Relaxed structures: CaSnCd2O4

The Cd and Sn atoms of CaSnCd2O4 were arranged in different patterns on the sites that they share. All patterns used one cell of 16 atoms with 6 of these sites, and the atoms and the lattice relaxed.

CaSnCd2O4 (Pmm2), relaxed in PBEsol (VASP):
{"group": "Pmm2", "cell": {"a": 3.884, "b": 7.369, "c": 4.912}, "sites": [["Ca", "1a", 0, 0, 0.3483], ["Cd", "2h", 0.5, 0.2354, 0.8356], ["O", "1c", 0.5, 0, 0.5725], ["O", "1d", 0.5, 0.5, 0.0369], ["O", "2g", 0, 0.2328, 0.0618], ["Sn", "1b", 0, 0.5, 0.2474]]}

CaSnCd2O4 (Pm), relaxed in PBEsol (VASP):
{"group": "Pm", "cell": {"a": 4.968, "b": 3.538, "c": 7.687, "beta": 100.18}, "sites": [["Ca", "1a", 0.3563, 0, 0.0018], ["Cd", "1a", 0.2461, 0, 0.5412], ["Cd", "1b", 0.9188, 0.5, 0.2188], ["O", "1a", 0.1913, 0, 0.2449], ["O", "1a", 0.9705, 0, 0.7948], ["O", "1b", 0.6184, 0.5, 0.9787], ["O", "1b", 0.961, 0.5, 0.5071], ["Sn", "1b", 0.7376, 0.5, 0.7127]]}
